Relaxed structures: YAuO2

Films of YAuO2 with (10-10) faces were cut to different thicknesses. Each has the bulk's composition, and bare surfaces. The in-plane lattice was held at the bulk's, and all atoms relaxed.

YAuO2 (P63/mmc), relaxed in r2SCAN (VASP):
{"group": "P6_3/mmc", "cell": {"a": 3.555, "c": 12.069}, "sites": [["Au", "2c", "1/3", "2/3", 0.25], ["O", "4f", "1/3", "2/3", 0.0824], ["Y", "2a", 0, 0, 0]]}

The (10-10) surface of YAuO2 (P63/mmc), 6.1 Å film, relaxed in r2SCAN (VASP):
16
Lattice="3.5551 0 0 0 12.0688 0 0 0 18.1002" pbc="T T F"
O 0 1.006 6.554
Au 0 3.017 6.585
O 0 5.028 6.554
Y 1.778 0.296 7.554
Y 1.778 5.739 7.554
O 0 7.03 8.456
Au 0 9.052 8.506
O 0 11.073 8.456
O 1.778 0.996 9.644
Au 1.778 3.017 9.594
O 1.778 5.039 9.644
Y 0 6.33 10.546
Y 0 11.773 10.546
O 1.778 7.04 11.547
Au 1.778 9.052 11.515
O 1.778 11.063 11.547

The (10-10) surface of YAuO2 (P63/mmc), 6.1 Å film, relaxed in PBEsol (VASP):
16
Lattice="3.5335 0 0 0 11.9606 0 0 0 18.1002" pbc="T T F"
O 0 0.995 6.553
Au 0 2.99 6.626
O 0 4.985 6.553
Y 1.767 0.314 7.569
Y 1.767 5.666 7.569
O 0 6.965 8.449
O 0 10.976 8.449
Au 0 8.97 8.541
Au 1.767 2.99 9.559
O 1.767 0.984 9.652
O 1.767 4.996 9.652
Y 0 6.294 10.531
Y 0 11.646 10.531
O 1.767 6.975 11.547
Au 1.767 8.97 11.474
O 1.767 10.966 11.547

The (10-10) surface of YAuO2 (P63/mmc), 9.2 Å film, relaxed in r2SCAN (VASP):
24
Lattice="3.5551 0 0 0 12.0688 0 0 0 21.1603" pbc="T T F"
O 0 0.997 6.579
Au 0 3.017 6.609
O 0 5.037 6.579
Y 1.778 0.201 7.526
Y 1.778 5.833 7.526
O 0 7.027 8.516
O 0 11.076 8.516
Au 0 9.052 8.573
O 1.778 1.002 9.577
Au 1.778 3.017 9.59
O 1.778 5.033 9.577
Y 0 0 10.58
Y 0 6.034 10.58
O 1.778 7.036 11.583
Au 1.778 9.052 11.57
O 1.778 11.067 11.583
O 0 0.993 12.645
Au 0 3.017 12.587
O 0 5.042 12.645
Y 1.778 6.235 13.634
Y 1.778 11.868 13.634
O 0 7.031 14.581
Au 0 9.052 14.551
O 0 11.072 14.581

The (10-10) surface of YAuO2 (P63/mmc), 9.2 Å film, relaxed in PBEsol (VASP):
24
Lattice="3.5335 0 0 0 11.9606 0 0 0 21.1603" pbc="T T F"
O 0 0.987 6.591
O 0 4.994 6.591
Au 0 2.99 6.66
Y 1.767 0.21 7.548
Y 1.767 5.771 7.548
O 0 6.961 8.526
O 0 10.979 8.526
Au 0 8.97 8.619
O 1.767 0.991 9.585
Au 1.767 2.99 9.591
O 1.767 4.989 9.585
Y 0 0 10.58
Y 0 5.98 10.58
O 1.767 6.971 11.575
Au 1.767 8.97 11.569
O 1.767 10.97 11.575
Au 0 2.99 12.541
O 0 0.981 12.634
O 0 4.999 12.634
Y 1.767 6.19 13.612
Y 1.767 11.751 13.612
Au 0 8.97 14.5
O 0 6.967 14.569
O 0 10.974 14.569

The (10-10) surface of YAuO2 (P63/mmc), 12.2 Å film, relaxed in r2SCAN (VASP):
32
Lattice="3.5551 0 0 0 12.0688 0 0 0 24.2204" pbc="T T F"
O 0 1.003 6.562
Au 0 3.017 6.593
O 0 5.031 6.562
Y 1.778 0.252 7.536
Y 1.778 5.782 7.536
O 0 7.031 8.474
Au 0 9.052 8.541
O 0 11.073 8.474
O 1.778 0.985 9.617
Au 1.778 3.017 9.635
O 1.778 5.049 9.617
Y 0 6.167 10.569
Y 0 11.936 10.569
O 1.778 7.039 11.659
Au 1.778 9.052 11.666
O 1.778 11.064 11.659
O 0 1.004 12.562
Au 0 3.017 12.554
O 0 5.03 12.562
Y 1.778 0.133 13.651
Y 1.778 5.902 13.651
O 0 7.019 14.604
Au 0 9.052 14.585
O 0 11.084 14.604
O 1.778 0.996 15.746
Au 1.778 3.017 15.68
O 1.778 5.038 15.746
Y 0 6.287 16.684
Y 0 11.817 16.684
Au 1.778 9.052 17.627
O 1.778 7.037 17.659
O 1.778 11.066 17.659

The (10-10) surface of YAuO2 (P63/mmc), 12.2 Å film, relaxed in PBEsol (VASP):
32
Lattice="3.5335 0 0 0 11.9606 0 0 0 24.2204" pbc="T T F"
O 0 0.993 6.583
O 0 4.987 6.583
Au 0 2.99 6.655
Y 1.767 0.275 7.577
Y 1.767 5.705 7.577
O 0 6.965 8.486
O 0 10.976 8.486
Au 0 8.97 8.591
O 1.767 0.972 9.652
Au 1.767 2.99 9.663
O 1.767 5.008 9.652
Y 0 6.146 10.58
Y 0 11.795 10.58
O 1.767 6.975 11.681
Au 1.767 8.97 11.687
O 1.767 10.965 11.681
O 0 0.995 12.54
Au 0 2.99 12.533
O 0 4.985 12.54
Y 1.767 0.165 13.64
Y 1.767 5.815 13.64
O 0 6.952 14.569
Au 0 8.97 14.557
O 0 10.989 14.569
Au 1.767 2.99 15.63
O 1.767 0.985 15.734
O 1.767 4.995 15.734
Y 0 6.256 16.643
Y 0 11.685 16.643
O 1.767 6.974 17.637
Au 1.767 8.97 17.565
O 1.767 10.967 17.637

The (10-10) surface of YAuO2 (P63/mmc), 15.3 Å film, relaxed in r2SCAN (VASP):
40
Lattice="3.5551 0 0 0 12.0688 0 0 0 27.2805" pbc="T T F"
O 0 1 6.547
O 0 5.034 6.547
Au 0 3.017 6.577
Y 1.778 0.233 7.512
Y 1.778 5.802 7.512
O 0 7.029 8.472
Au 0 9.052 8.534
O 0 11.074 8.472
O 1.778 0.993 9.581
Au 1.778 3.017 9.598
O 1.778 5.041 9.581
Y 0 6.109 10.554
Y 0 11.994 10.554
O 1.778 7.041 11.602
Au 1.778 9.052 11.601
O 1.778 11.063 11.602
O 0 0.987 12.596
Au 0 3.017 12.594
O 0 5.047 12.596
Y 1.778 0 13.64
Y 1.778 6.034 13.64
O 0 7.022 14.685
Au 0 9.052 14.687
O 0 11.082 14.685
O 1.778 1.006 15.679
Au 1.778 3.017 15.679
O 1.778 5.028 15.679
Y 0 0.075 16.726
Y 0 5.959 16.726
O 1.778 7.028 17.7
Au 1.778 9.052 17.683
O 1.778 11.075 17.7
Au 0 3.017 18.746
O 0 0.994 18.808
O 0 5.04 18.808
Y 1.778 6.267 19.769
Y 1.778 11.836 19.769
O 0 7.035 20.734
Au 0 9.052 20.703
O 0 11.069 20.734

The (10-10) surface of YAuO2 (P63/mmc), 15.3 Å film, relaxed in PBEsol (VASP):
40
Lattice="3.5335 0 0 0 11.9606 0 0 0 27.2805" pbc="T T F"
O 0 0.99 6.578
Au 0 2.99 6.649
O 0 4.99 6.578
Y 1.767 0.247 7.556
Y 1.767 5.733 7.556
O 0 6.963 8.498
O 0 10.978 8.498
Au 0 8.97 8.599
O 1.767 0.983 9.614
Au 1.767 2.99 9.619
O 1.767 4.998 9.614
Y 0 6.068 10.573
Y 0 11.873 10.573
O 1.767 6.977 11.617
Au 1.767 8.97 11.611
O 1.767 10.964 11.617
O 0 0.976 12.599
Au 0 2.99 12.598
O 0 5.004 12.599
Y 1.767 0 13.64
Y 1.767 5.98 13.64
O 0 6.957 14.682
Au 0 8.97 14.682
O 0 10.984 14.682
O 1.767 0.996 15.663
Au 1.767 2.99 15.67
O 1.767 4.984 15.663
Y 0 0.087 16.707
Y 0 5.893 16.707
O 1.767 6.963 17.667
Au 1.767 8.97 17.661
O 1.767 10.978 17.667
Au 0 2.99 18.681
O 0 0.983 18.782
O 0 4.998 18.782
Y 1.767 6.227 19.725
Y 1.767 11.713 19.725
Au 0 8.97 20.632
O 0 6.97 20.703
O 0 10.97 20.703
